Relaxed structures: Nb5C4N

Hydrostatic pressure was applied to Nb5C4N. The atoms and the lattice relaxed at each pressure.

Nb5C4N (R-3m), relaxed in PBEsol (our DFT code):
{"group": "R-3m", "cell": {"a": 3.137, "c": 38.451}, "sites": [["C", "6c", 0, 0, 0.2001], ["C", "6c", 0, 0, 0.3995], ["N", "3a", 0, 0, 0], ["Nb", "3b", 0, 0, 0.5], ["Nb", "6c", 0, 0, 0.0993], ["Nb", "6c", 0, 0, 0.2993]]}

Nb5C4N (R-3m), relaxed in SG4 (VASP):
{"group": "R-3m", "cell": {"a": 3.132, "c": 38.385}, "sites": [["C", "6c", 0, 0, 0.2001], ["C", "6c", 0, 0, 0.3995], ["N", "3a", 0, 0, 0], ["Nb", "3b", 0, 0, 0.5], ["Nb", "6c", 0, 0, 0.0993], ["Nb", "6c", 0, 0, 0.2993]]}

Nb5C4N (R-3m), relaxed in r2SCAN+SOC (our DFT code):
{"group": "R-3m", "cell": {"a": 3.159, "c": 38.753}, "sites": [["C", "6c", 0, 0, 0.2], ["C", "6c", 0, 0, 0.3994], ["N", "3a", 0, 0, 0], ["Nb", "3b", 0, 0, 0.5], ["Nb", "6c", 0, 0, 0.0992], ["Nb", "6c", 0, 0, 0.2987]]}

Nb5C4N (R-3m), relaxed in HSE06 (our DFT code):
{"group": "R-3m", "cell": {"a": 3.136, "c": 38.554}, "sites": [["C", "6c", 0, 0, 0.2], ["C", "6c", 0, 0, 0.3995], ["N", "3a", 0, 0, 0], ["Nb", "3b", 0, 0, 0.5], ["Nb", "6c", 0, 0, 0.0993], ["Nb", "6c", 0, 0, 0.2987]]}

Nb5C4N (R-3m), at 2.5 GPa, relaxed in r2SCAN (our DFT code):
{"group": "R-3m", "cell": {"a": 3.151, "c": 38.651}, "sites": [["C", "6c", 0, 0, 0.2001], ["C", "6c", 0, 0, 0.3994], ["N", "3a", 0, 0, 0], ["Nb", "3b", 0, 0, 0.5], ["Nb", "6c", 0, 0, 0.0992], ["Nb", "6c", 0, 0, 0.2988]]}

Nb5C4N (R-3m), at 2.5 GPa, relaxed in PBEsol (our DFT code):
{"group": "R-3m", "cell": {"a": 3.129, "c": 38.352}, "sites": [["C", "6c", 0, 0, 0.2001], ["C", "6c", 0, 0, 0.3994], ["N", "3a", 0, 0, 0], ["Nb", "3b", 0, 0, 0.5], ["Nb", "6c", 0, 0, 0.0993], ["Nb", "6c", 0, 0, 0.2993]]}

Nb5C4N (R-3m), at 2.5 GPa, relaxed in SG4 (VASP):
{"group": "R-3m", "cell": {"a": 3.124, "c": 38.287}, "sites": [["C", "6c", 0, 0, 0.2001], ["C", "6c", 0, 0, 0.3994], ["N", "3a", 0, 0, 0], ["Nb", "3b", 0, 0, 0.5], ["Nb", "6c", 0, 0, 0.0993], ["Nb", "6c", 0, 0, 0.2993]]}

Nb5C4N (R-3m), at 2.5 GPa, relaxed in r2SCAN+SOC (our DFT code):
{"group": "R-3m", "cell": {"a": 3.151, "c": 38.648}, "sites": [["C", "6c", 0, 0, 0.2001], ["C", "6c", 0, 0, 0.3994], ["N", "3a", 0, 0, 0], ["Nb", "3b", 0, 0, 0.5], ["Nb", "6c", 0, 0, 0.0992], ["Nb", "6c", 0, 0, 0.2988]]}

Nb5C4N (R-3m), at 2.5 GPa, relaxed in HSE06 (our DFT code):
{"group": "R-3m", "cell": {"a": 3.129, "c": 38.446}, "sites": [["C", "6c", 0, 0, 0.2001], ["C", "6c", 0, 0, 0.3995], ["N", "3a", 0, 0, 0], ["Nb", "3b", 0, 0, 0.5], ["Nb", "6c", 0, 0, 0.0993], ["Nb", "6c", 0, 0, 0.2988]]}

Nb5C4N (R-3m), at 5 GPa, relaxed in r2SCAN (our DFT code):
{"group": "R-3m", "cell": {"a": 3.143, "c": 38.55}, "sites": [["C", "6c", 0, 0, 0.2001], ["C", "6c", 0, 0, 0.3994], ["N", "3a", 0, 0, 0], ["Nb", "3b", 0, 0, 0.5], ["Nb", "6c", 0, 0, 0.0992], ["Nb", "6c", 0, 0, 0.2989]]}

Nb5C4N (R-3m), at 5 GPa, relaxed in PBEsol (our DFT code):
{"group": "R-3m", "cell": {"a": 3.122, "c": 38.254}, "sites": [["C", "6c", 0, 0, 0.2001], ["C", "6c", 0, 0, 0.3994], ["N", "3a", 0, 0, 0], ["Nb", "3b", 0, 0, 0.5], ["Nb", "6c", 0, 0, 0.0993], ["Nb", "6c", 0, 0, 0.2994]]}

Nb5C4N (R-3m), at 5 GPa, relaxed in SG4 (VASP):
{"group": "R-3m", "cell": {"a": 3.117, "c": 38.19}, "sites": [["C", "6c", 0, 0, 0.2001], ["C", "6c", 0, 0, 0.3994], ["N", "3a", 0, 0, 0], ["Nb", "3b", 0, 0, 0.5], ["Nb", "6c", 0, 0, 0.0993], ["Nb", "6c", 0, 0, 0.2994]]}

Nb5C4N (R-3m), at 5 GPa, relaxed in r2SCAN+SOC (our DFT code):
{"group": "R-3m", "cell": {"a": 3.143, "c": 38.547}, "sites": [["C", "6c", 0, 0, 0.2001], ["C", "6c", 0, 0, 0.3994], ["N", "3a", 0, 0, 0], ["Nb", "3b", 0, 0, 0.5], ["Nb", "6c", 0, 0, 0.0992], ["Nb", "6c", 0, 0, 0.2988]]}

Nb5C4N (R-3m), at 5 GPa, relaxed in HSE06 (our DFT code):
{"group": "R-3m", "cell": {"a": 3.121, "c": 38.349}, "sites": [["C", "6c", 0, 0, 0.2001], ["C", "6c", 0, 0, 0.3995], ["N", "3a", 0, 0, 0], ["Nb", "3b", 0, 0, 0.5], ["Nb", "6c", 0, 0, 0.0994], ["Nb", "6c", 0, 0, 0.2989]]}

Nb5C4N (R-3m), at 10 GPa, relaxed in r2SCAN (our DFT code):
{"group": "R-3m", "cell": {"a": 3.128, "c": 38.356}, "sites": [["C", "6c", 0, 0, 0.2001], ["C", "6c", 0, 0, 0.3994], ["N", "3a", 0, 0, 0], ["Nb", "3b", 0, 0, 0.5], ["Nb", "6c", 0, 0, 0.0992], ["Nb", "6c", 0, 0, 0.2989]]}

Nb5C4N (R-3m), at 10 GPa, relaxed in PBEsol (our DFT code):
{"group": "R-3m", "cell": {"a": 3.107, "c": 38.067}, "sites": [["C", "6c", 0, 0, 0.2001], ["C", "6c", 0, 0, 0.3994], ["N", "3a", 0, 0, 0], ["Nb", "3b", 0, 0, 0.5], ["Nb", "6c", 0, 0, 0.0994], ["Nb", "6c", 0, 0, 0.2994]]}

Nb5C4N (R-3m), at 10 GPa, relaxed in SG4 (VASP):
{"group": "R-3m", "cell": {"a": 3.102, "c": 38.008}, "sites": [["C", "6c", 0, 0, 0.2001], ["C", "6c", 0, 0, 0.3994], ["N", "3a", 0, 0, 0], ["Nb", "3b", 0, 0, 0.5], ["Nb", "6c", 0, 0, 0.0994], ["Nb", "6c", 0, 0, 0.2995]]}

Nb5C4N (R-3m), at 10 GPa, relaxed in r2SCAN+SOC (our DFT code):
{"group": "R-3m", "cell": {"a": 3.128, "c": 38.356}, "sites": [["C", "6c", 0, 0, 0.2001], ["C", "6c", 0, 0, 0.3994], ["N", "3a", 0, 0, 0], ["Nb", "3b", 0, 0, 0.5], ["Nb", "6c", 0, 0, 0.0992], ["Nb", "6c", 0, 0, 0.2989]]}

Nb5C4N (R-3m), at 10 GPa, relaxed in HSE06 (our DFT code):
{"group": "R-3m", "cell": {"a": 3.107, "c": 38.175}, "sites": [["C", "6c", 0, 0, 0.2001], ["C", "6c", 0, 0, 0.3995], ["N", "3a", 0, 0, 0], ["Nb", "3b", 0, 0, 0.5], ["Nb", "6c", 0, 0, 0.0994], ["Nb", "6c", 0, 0, 0.299]]}
